Relaxed structures: CuInC2O6

Biaxial strain was applied to CuInC2O6 in the (0001) plane. Positive strain is tensile. The atoms and the rest of the lattice relaxed, so that the only stress is the imposed one.

CuInC2O6 (R-3), unstable to distortion according to a learned potential, relaxed in PBE (GPAW):
{"group": "R-3", "cell": {"a": 4.85, "c": 16.095}, "sites": [["C", "6c", 0, 0, 0.2451], ["Cu", "3a", 0, 0, 0], ["In", "3b", 0, 0, 0.5], ["O", "18f", 0.0004, 0.7325, 0.2459]]}

CuInC2O6 (R-3), +0.75% biaxial strain in the (0001) plane, relaxed in PBE (GPAW):
{"group": "R-3", "cell": {"a": 4.886, "c": 15.958}, "sites": [["C", "6c", 0, 0, 0.245], ["Cu", "3a", 0, 0, 0], ["In", "3b", 0, 0, 0.5], ["O", "18f", 0.0023, 0.7354, 0.2459]]}

CuInC2O6 (R-3), +1.5% biaxial strain in the (0001) plane, relaxed in PBE (GPAW):
{"group": "R-3", "cell": {"a": 4.923, "c": 15.823}, "sites": [["C", "6c", 0, 0, 0.245], ["Cu", "3a", 0, 0, 0], ["In", "3b", 0, 0, 0.5], ["O", "18f", 0.0042, 0.2661, 0.2459]]}

CuInC2O6 (R-3), +2.25% biaxial strain in the (0001) plane, relaxed in PBE (GPAW):
{"group": "R-3", "cell": {"a": 4.959, "c": 15.695}, "sites": [["C", "6c", 0, 0, 0.2449], ["Cu", "3a", 0, 0, 0], ["In", "3b", 0, 0, 0.5], ["O", "18f", 0.006, 0.7409, 0.2459]]}

CuInC2O6 (R-3), +2.25% biaxial strain in the (0001) plane, other dimensions held, relaxed in PBE (GPAW):
{"group": "R-3", "cell": {"a": 4.959, "c": 16.098}, "sites": [["C", "6c", 0, 0, 0.244], ["Cu", "3a", 0, 0, 0], ["In", "3b", 0, 0, 0.5], ["O", "18f", 0.0066, 0.741, 0.245]]}
